Relaxed structures: Zr2RuSi2

A uniaxial stress strained Zr2RuSi2 along [001]. Positive strain is tensile. Indices refer to the conventional cell of the ordered crystal (Immm). The atoms and the rest of the lattice relaxed, so that the only stress is the imposed one.

Zr2RuSi2 (Immm), relaxed in r2SCAN+SOC (our DFT code):
{"group": "Immm", "cell": {"a": 3.834, "b": 5.282, "c": 8.255}, "sites": [["Ru", "2b", 0, 0.5, 0.5], ["Si", "4g", 0, 0.2715, 0], ["Zr", "4i", 0, 0, 0.2932]]}

Zr2RuSi2 (Immm), relaxed in TM (VASP):
{"group": "Immm", "cell": {"a": 3.827, "b": 5.268, "c": 8.199}, "sites": [["Ru", "2b", 0, 0.5, 0.5], ["Si", "4g", 0, 0.2725, 0], ["Zr", "4i", 0, 0, 0.2932]]}

Zr2RuSi2 (Immm), relaxed in AM05 (SIESTA):
{"group": "Immm", "cell": {"a": 3.809, "b": 5.279, "c": 8.166}, "sites": [["Ru", "2b", 0, 0.5, 0.5], ["Si", "4g", 0, 0.2733, 0], ["Zr", "4i", 0, 0, 0.2923]]}

Zr2RuSi2 (Immm), -1% uniaxial strain along [001], relaxed in r2SCAN (our DFT code):
{"group": "Immm", "cell": {"a": 3.838, "b": 5.298, "c": 8.173}, "sites": [["Ru", "2b", 0, 0.5, 0.5], ["Si", "4g", 0, 0.2716, 0], ["Zr", "4i", 0, 0, 0.2932]]}

Zr2RuSi2 (Immm), -1% uniaxial strain along [001], relaxed in PBEsol (our DFT code):
{"group": "Immm", "cell": {"a": 3.814, "b": 5.281, "c": 8.097}, "sites": [["Ru", "2b", 0, 0.5, 0.5], ["Si", "4g", 0, 0.2723, 0], ["Zr", "4i", 0, 0, 0.2929]]}

Zr2RuSi2 (Immm), -1% uniaxial strain along [001], relaxed in r2SCAN+SOC (our DFT code):
{"group": "Immm", "cell": {"a": 3.839, "b": 5.297, "c": 8.172}, "sites": [["Ru", "2b", 0, 0.5, 0.5], ["Si", "4g", 0, 0.2716, 0], ["Zr", "4i", 0, 0, 0.2932]]}

Zr2RuSi2 (Immm), -1% uniaxial strain along [001], relaxed in HSE06 (our DFT code):
{"group": "Immm", "cell": {"a": 3.822, "b": 5.277, "c": 8.154}, "sites": [["Ru", "2b", 0, 0.5, 0.5], ["Si", "4g", 0, 0.2711, 0], ["Zr", "4i", 0, 0, 0.2931]]}

Zr2RuSi2 (Immm), -0.5% uniaxial strain along [001], relaxed in r2SCAN (our DFT code):
{"group": "Immm", "cell": {"a": 3.836, "b": 5.29, "c": 8.214}, "sites": [["Ru", "2b", 0, 0.5, 0.5], ["Si", "4g", 0, 0.2715, 0], ["Zr", "4i", 0, 0, 0.2931]]}

Zr2RuSi2 (Immm), -0.5% uniaxial strain along [001], relaxed in PBEsol (our DFT code):
{"group": "Immm", "cell": {"a": 3.812, "b": 5.273, "c": 8.138}, "sites": [["Ru", "2b", 0, 0.5, 0.5], ["Si", "4g", 0, 0.2723, 0], ["Zr", "4i", 0, 0, 0.2928]]}

Zr2RuSi2 (Immm), -0.5% uniaxial strain along [001], relaxed in r2SCAN+SOC (our DFT code):
{"group": "Immm", "cell": {"a": 3.837, "b": 5.289, "c": 8.214}, "sites": [["Ru", "2b", 0, 0.5, 0.5], ["Si", "4g", 0, 0.2715, 0], ["Zr", "4i", 0, 0, 0.2932]]}

Zr2RuSi2 (Immm), -0.5% uniaxial strain along [001], relaxed in HSE06 (our DFT code):
{"group": "Immm", "cell": {"a": 3.819, "b": 5.27, "c": 8.195}, "sites": [["Ru", "2b", 0, 0.5, 0.5], ["Si", "4g", 0, 0.2711, 0], ["Zr", "4i", 0, 0, 0.293]]}

Zr2RuSi2 (Immm), +0.5% uniaxial strain along [001], relaxed in r2SCAN (our DFT code):
{"group": "Immm", "cell": {"a": 3.832, "b": 5.276, "c": 8.297}, "sites": [["Ru", "2b", 0, 0.5, 0.5], ["Si", "4g", 0, 0.2714, 0], ["Zr", "4i", 0, 0, 0.2931]]}

Zr2RuSi2 (Immm), +0.5% uniaxial strain along [001], relaxed in PBEsol (our DFT code):
{"group": "Immm", "cell": {"a": 3.807, "b": 5.258, "c": 8.22}, "sites": [["Ru", "2b", 0, 0.5, 0.5], ["Si", "4g", 0, 0.2722, 0], ["Zr", "4i", 0, 0, 0.2928]]}

Zr2RuSi2 (Immm), +0.5% uniaxial strain along [001], relaxed in r2SCAN+SOC (our DFT code):
{"group": "Immm", "cell": {"a": 3.832, "b": 5.275, "c": 8.296}, "sites": [["Ru", "2b", 0, 0.5, 0.5], ["Si", "4g", 0, 0.2714, 0], ["Zr", "4i", 0, 0, 0.2932]]}

Zr2RuSi2 (Immm), +0.5% uniaxial strain along [001], relaxed in HSE06 (our DFT code):
{"group": "Immm", "cell": {"a": 3.815, "b": 5.255, "c": 8.278}, "sites": [["Ru", "2b", 0, 0.5, 0.5], ["Si", "4g", 0, 0.271, 0], ["Zr", "4i", 0, 0, 0.293]]}

Zr2RuSi2 (Immm), +1% uniaxial strain along [001], relaxed in r2SCAN (our DFT code):
{"group": "Immm", "cell": {"a": 3.829, "b": 5.269, "c": 8.338}, "sites": [["Ru", "2b", 0, 0.5, 0.5], ["Si", "4g", 0, 0.2714, 0], ["Zr", "4i", 0, 0, 0.2931]]}

Zr2RuSi2 (Immm), +1% uniaxial strain along [001], relaxed in PBEsol (our DFT code):
{"group": "Immm", "cell": {"a": 3.805, "b": 5.252, "c": 8.261}, "sites": [["Ru", "2b", 0, 0.5, 0.5], ["Si", "4g", 0, 0.2721, 0], ["Zr", "4i", 0, 0, 0.2927]]}

Zr2RuSi2 (Immm), +1% uniaxial strain along [001], relaxed in r2SCAN+SOC (our DFT code):
{"group": "Immm", "cell": {"a": 3.83, "b": 5.268, "c": 8.337}, "sites": [["Ru", "2b", 0, 0.5, 0.5], ["Si", "4g", 0, 0.2714, 0], ["Zr", "4i", 0, 0, 0.2931]]}

Zr2RuSi2 (Immm), +1% uniaxial strain along [001], relaxed in TM (VASP):
{"group": "Immm", "cell": {"a": 3.823, "b": 5.254, "c": 8.282}, "sites": [["Ru", "2b", 0, 0.5, 0.5], ["Si", "4g", 0, 0.2724, 0], ["Zr", "4i", 0, 0, 0.2931]]}

Zr2RuSi2 (Immm), +1% uniaxial strain along [001], relaxed in HSE06 (our DFT code):
{"group": "Immm", "cell": {"a": 3.813, "b": 5.249, "c": 8.319}, "sites": [["Ru", "2b", 0, 0.5, 0.5], ["Si", "4g", 0, 0.2709, 0], ["Zr", "4i", 0, 0, 0.293]]}

Zr2RuSi2 (Immm), +1% uniaxial strain along [001], relaxed in AM05 (SIESTA):
{"group": "Immm", "cell": {"a": 3.804, "b": 5.265, "c": 8.248}, "sites": [["Ru", "2b", 0, 0.5, 0.5], ["Si", "4g", 0, 0.2732, 0], ["Zr", "4i", 0, 0, 0.2923]]}

Zr2RuSi2 (Immm), +1% uniaxial strain along [001], other dimensions held, relaxed in r2SCAN (our DFT code):
{"group": "Immm", "cell": {"a": 3.834, "b": 5.283, "c": 8.338}, "sites": [["Ru", "2b", 0, 0.5, 0.5], ["Si", "4g", 0, 0.2714, 0], ["Zr", "4i", 0, 0, 0.2931]]}

Zr2RuSi2 (Immm), +1% uniaxial strain along [001], other dimensions held, relaxed in PBEsol (our DFT code):
{"group": "Immm", "cell": {"a": 3.81, "b": 5.266, "c": 8.261}, "sites": [["Ru", "2b", 0, 0.5, 0.5], ["Si", "4g", 0, 0.2721, 0], ["Zr", "4i", 0, 0, 0.2927]]}

Zr2RuSi2 (Immm), +1% uniaxial strain along [001], other dimensions held, relaxed in r2SCAN+SOC (our DFT code):
{"group": "Immm", "cell": {"a": 3.834, "b": 5.282, "c": 8.337}, "sites": [["Ru", "2b", 0, 0.5, 0.5], ["Si", "4g", 0, 0.2713, 0], ["Zr", "4i", 0, 0, 0.2931]]}

Zr2RuSi2 (Immm), +1% uniaxial strain along [001], other dimensions held, relaxed in HSE06 (our DFT code):
{"group": "Immm", "cell": {"a": 3.818, "b": 5.262, "c": 8.319}, "sites": [["Ru", "2b", 0, 0.5, 0.5], ["Si", "4g", 0, 0.2709, 0], ["Zr", "4i", 0, 0, 0.293]]}
